Relaxed structures: BiTaN2S

The amount of Pb in BiTaN2S was varied, by putting it in place of one Bi atom in cells of 30 and 20 atoms. In each cell the atoms and the lattice relaxed.

Pb substituting for Bi in BiTaN2S (P-6m2), 16.7% Pb, relaxed in r2SCAN (VASP):
{"group": "P31m", "cell": {"a": 6.231, "c": 13.992}, "sites": [["Bi", "1a", 0, 0, 0.3386], ["Bi", "2b", "1/3", "2/3", 0.3601], ["Bi", "2b", "1/3", "2/3", 0.6425], ["N", "1a", 0, 0, 0.1549], ["N", "1a", 0, 0, 0.8448], ["N", "2b", "1/3", "2/3", 0.1414], ["N", "2b", "1/3", "2/3", 0.8623], ["N", "3c", 0, 0.353, 0.2752], ["N", "3c", 0, 0.3752, 0.7265], ["Pb", "1a", 0, 0, 0.66], ["S", "3c", 0, 0.6756, 0.001], ["S", "3c", 0, 0.6791, 0.4926], ["Ta", "3c", 0, 0.3373, 0.1341], ["Ta", "3c", 0, 0.338, 0.8669]]}

Pb substituting for Bi in BiTaN2S (P-6m2), 16.7% Pb, relaxed in PBEsol (VASP):
{"group": "P31m", "cell": {"a": 6.192, "c": 13.865}, "sites": [["Bi", "1a", 0, 0, 0.3405], ["Bi", "2b", "1/3", "2/3", 0.359], ["Bi", "2b", "1/3", "2/3", 0.6419], ["N", "1a", 0, 0, 0.1517], ["N", "1a", 0, 0, 0.8478], ["N", "2b", "1/3", "2/3", 0.1399], ["N", "2b", "1/3", "2/3", 0.8636], ["N", "3c", 0, 0.3511, 0.275], ["N", "3c", 0, 0.3716, 0.7266], ["Pb", "1a", 0, 0, 0.6592], ["S", "3c", 0, 0.6741, 0.0011], ["S", "3c", 0, 0.6797, 0.4942], ["Ta", "3c", 0, 0.3365, 0.1316], ["Ta", "3c", 0, 0.337, 0.8688]]}

Pb substituting for Bi in BiTaN2S (P-6m2), 25% Pb, relaxed in r2SCAN (VASP):
20
Lattice="1.7939 3.1072 0 -3.5879 0 0 0 0 28.2609" pbc="T T T"
Ta -1.794 1.036 1.873
N 0 2.071 1.918
N -1.794 1.036 3.794
Pb 0 2.071 4.999
S 0 0 7.304
Bi 0 2.071 9.152
N -1.794 1.036 10.326
N 0 2.071 12.177
Ta -1.794 1.036 12.28
S 0 0 14.238
Ta -1.794 1.036 16.047
N 0 2.071 16.252
N -1.794 1.036 18.067
Bi 0 2.071 19.134
S 0 0 21.162
Bi 0 2.071 23.246
N -1.794 1.036 24.282
N 0 2.071 26.079
Ta -1.794 1.036 26.325
S 0 0 28.085

Pb substituting for Bi in BiTaN2S (P-6m2), 25% Pb, relaxed in PBEsol (VASP):
20
Lattice="1.7843 3.0906 0 -3.5687 0 0 0 0 27.8846" pbc="T T T"
Ta -1.784 1.03 1.831
N 0 2.06 1.919
N -1.784 1.03 3.775
Pb 0 2.06 4.949
S 0 0 7.125
Bi 0 2.06 9.01
N -1.784 1.03 10.154
N 0 2.06 11.999
Ta -1.784 1.03 12.129
S 0 0 13.994
Ta -1.784 1.03 15.782
N 0 2.06 15.97
N -1.784 1.03 17.797
Bi 0 2.06 18.87
S 0 0 20.891
Bi 0 2.06 22.952
N -1.784 1.03 24.002
N 0 2.06 25.817
Ta -1.784 1.03 26.035
S 0 0 27.787
